Relaxed structures: MgLaPd2Ge2

The outermost plane of Pd on both faces of a (10-10) film of MgLaPd2Ge2 was replaced by Ni, Ag or Pt. The film has 12 atoms in its cell. They relaxed, at the in-plane lattice that an earlier step gave it.

A (10-10) film of MgLaPd2Ge2, about 8 Å thick (on the ordered crystal's own axes), relaxed in PBEsol (our DFT code):
12
Lattice="4.3287 0 0 0 7.0066 0 0 0 19.2479" pbc="T T F"
Pd 0 2.428 6.636
Ge 0 4.934 6.575
La 2.164 -0.001 7.584
Mg 2.164 3.567 7.73
Ge 0 1.89 8.971
Pd 0 4.803 9.096
Pd 2.164 2.203 10.152
Ge 2.164 5.117 10.277
Mg 0 3.439 11.518
La 0 0.001 11.664
Pd 2.164 4.579 12.611
Ge 2.164 2.073 12.673

A (10-10) film of MgLaPd2Ge2, about 8 Å thick (on the ordered crystal's own axes), relaxed in LDA (VASP):
12
Lattice="4.3287 0 0 0 7.0066 0 0 0 19.2479" pbc="T T F"
Ge 0 4.987 6.635
Pd 0 2.493 6.711
La 2.164 0.039 7.601
Mg 2.164 3.601 7.74
Ge 0 1.903 9.005
Pd 0 4.804 9.115
Pd 2.164 2.202 10.133
Ge 2.164 5.104 10.243
Mg 0 3.405 11.508
La 0 6.967 11.647
Pd 2.164 4.514 12.537
Ge 2.164 2.02 12.613

A (10-10) film of MgLaPd2Ge2, about 8 Å thick (on the ordered crystal's own axes), relaxed in r2SCAN (VASP):
12
Lattice="4.3287 0 0 0 7.0066 0 0 0 19.2479" pbc="T T F"
Pd 0 2.404 6.602
Ge 0 4.906 6.553
La 2.164 6.986 7.513
Mg 2.164 3.568 7.729
Ge 0 1.901 8.949
Pd 0 4.81 9.097
Pd 2.164 2.197 10.151
Ge 2.164 5.105 10.299
Mg 0 3.439 11.519
La 0 0.02 11.735
Pd 2.164 4.603 12.646
Ge 2.164 2.101 12.695

A (10-10) film of MgLaPd2Ge2, about 8 Å thick (on the ordered crystal's own axes), with Ni for the outermost Pd, relaxed in PBEsol (our DFT code):
12
Lattice="4.3287 0 0 0 7.0066 0 0 0 19.0977" pbc="T T F"
Ge 0 4.52 6.538
La 2.164 0.225 7.008
Ni 0 2.405 7.383
Mg 2.164 3.635 8.284
Pd 0 5.452 8.867
Ge 0 1 9.15
Ge 2.164 6.007 9.948
Pd 2.164 1.554 10.23
Mg 0 3.372 10.814
Ni 2.164 4.602 11.714
La 0 6.782 12.09
Ge 2.164 2.486 12.56

A (10-10) film of MgLaPd2Ge2, about 8 Å thick (on the ordered crystal's own axes), with Ni for the outermost Pd, relaxed in r2SCAN (VASP):
12
Lattice="4.3287 0 0 0 7.0066 0 0 0 19.0977" pbc="T T F"
Ge 0 4.498 6.506
La 2.164 0.241 6.956
Ni 0 2.409 7.397
Mg 2.164 3.649 8.267
Pd 0 5.433 8.848
Ge 0 0.996 9.159
Ge 2.164 6.011 9.939
Pd 2.164 1.573 10.249
Mg 0 3.357 10.831
Ni 2.164 4.598 11.701
La 0 6.766 12.142
Ge 2.164 2.509 12.592

A (10-10) film of MgLaPd2Ge2, about 8 Å thick (on the ordered crystal's own axes), with Ag for the outermost Pd, relaxed in PBEsol (our DFT code):
12
Lattice="4.3287 0 0 0 7.0066 0 0 0 19.0977" pbc="T T F"
Ag 0 2.39 6.269
Ge 0 5.03 6.586
Mg 2.164 3.609 7.53
La 2.164 6.941 7.666
Ge 0 1.901 8.84
Pd 0 4.581 9.119
Pd 2.164 2.426 9.978
Ge 2.164 5.105 10.257
La 0 0.066 11.432
Mg 0 3.398 11.567
Ge 2.164 1.977 12.512
Ag 2.164 4.617 12.829

A (10-10) film of MgLaPd2Ge2, about 8 Å thick (on the ordered crystal's own axes), with Ag for the outermost Pd, relaxed in r2SCAN (VASP):
12
Lattice="4.3287 0 0 0 7.0066 0 0 0 19.0977" pbc="T T F"
Ag 0 2.38 6.21
Ge 0 4.994 6.541
Mg 2.164 3.607 7.547
La 2.164 6.923 7.608
Ge 0 1.911 8.814
Pd 0 4.604 9.106
Pd 2.164 2.402 9.992
Ge 2.164 5.096 10.284
La 0 0.084 11.489
Mg 0 3.4 11.551
Ge 2.164 2.013 12.557
Ag 2.164 4.627 12.888

A (10-10) film of MgLaPd2Ge2, about 8 Å thick (on the ordered crystal's own axes), with Pt for the outermost Pd, relaxed in PBEsol (our DFT code):
12
Lattice="4.3287 0 0 0 7.0066 0 0 0 19.0977" pbc="T T F"
Ge 0 4.594 6.394
La 2.164 0.292 6.9
Pt 0 2.378 7.366
Mg 2.164 3.673 8.304
Pd 0 5.387 8.771
Ge 0 0.876 9.273
Ge 2.164 6.131 9.824
Pd 2.164 1.619 10.326
Mg 0 3.334 10.794
Pt 2.164 4.629 11.731
La 0 6.715 12.197
Ge 2.164 2.412 12.704

A (10-10) film of MgLaPd2Ge2, about 8 Å thick (on the ordered crystal's own axes), with Pt for the outermost Pd, relaxed in LDA (VASP):
12
Lattice="4.3287 0 0 0 7.0066 0 0 0 19.0977" pbc="T T F"
Ge 0 4.538 6.442
La 2.164 0.345 6.938
Pt 0 2.377 7.502
Mg 2.164 3.686 8.379
Pd 0 5.329 8.768
Ge 0 0.803 9.348
Ge 2.164 6.204 9.749
Pd 2.164 1.678 10.33
Mg 0 3.321 10.719
Pt 2.164 4.63 11.596
La 0 6.662 12.159
Ge 2.164 2.469 12.656

A (10-10) film of MgLaPd2Ge2, about 8 Å thick (on the ordered crystal's own axes), with Pt for the outermost Pd, relaxed in r2SCAN (VASP):
12
Lattice="4.3287 0 0 0 7.0066 0 0 0 19.0977" pbc="T T F"
Ge 0 4.562 6.359
La 2.164 0.284 6.844
Pt 0 2.37 7.367
Mg 2.164 3.673 8.294
Pd 0 5.369 8.739
Ge 0 0.866 9.28
Ge 2.164 6.141 9.817
Pd 2.164 1.638 10.358
Mg 0 3.334 10.804
Pt 2.164 4.636 11.731
La 0 6.722 12.253
Ge 2.164 2.445 12.739
